Relaxed structures: Cd2SSe

Biaxial strain was applied to Cd2SSe in the (001) plane. Positive strain is tensile. The atoms and the rest of the lattice relaxed, so that the only stress is the imposed one.

Cd2SSe (P4/mmm), -1% biaxial strain in the (001) plane, relaxed in PBEsol (VASP):
{"group": "P4/mmm", "cell": {"a": 3.866, "c": 5.57}, "sites": [["Cd", "1a", 0, 0, 0], ["Cd", "1d", 0.5, 0.5, 0.5], ["S", "1b", 0, 0, 0.5], ["Se", "1c", 0.5, 0.5, 0]]}

Cd2SSe (P4/mmm), +1% biaxial strain in the (001) plane, relaxed in PBEsol (VASP):
{"group": "P4/mmm", "cell": {"a": 3.945, "c": 5.489}, "sites": [["Cd", "1a", 0, 0, 0], ["Cd", "1d", 0.5, 0.5, 0.5], ["S", "1b", 0, 0, 0.5], ["Se", "1c", 0.5, 0.5, 0]]}

Cd2SSe (P4/mmm), +2% biaxial strain in the (001) plane, relaxed in PBEsol (VASP):
{"group": "P4/mmm", "cell": {"a": 3.984, "c": 5.451}, "sites": [["Cd", "1a", 0, 0, 0], ["Cd", "1d", 0.5, 0.5, 0.5], ["S", "1b", 0, 0, 0.5], ["Se", "1c", 0.5, 0.5, 0]]}

Cd2SSe (P4/mmm), +2% biaxial strain in the (001) plane, other dimensions held, relaxed in PBEsol (VASP):
{"group": "P4/mmm", "cell": {"a": 3.984, "c": 5.529}, "sites": [["Cd", "1a", 0, 0, 0], ["Cd", "1d", 0.5, 0.5, 0.5], ["S", "1b", 0, 0, 0.5], ["Se", "1c", 0.5, 0.5, 0]]}
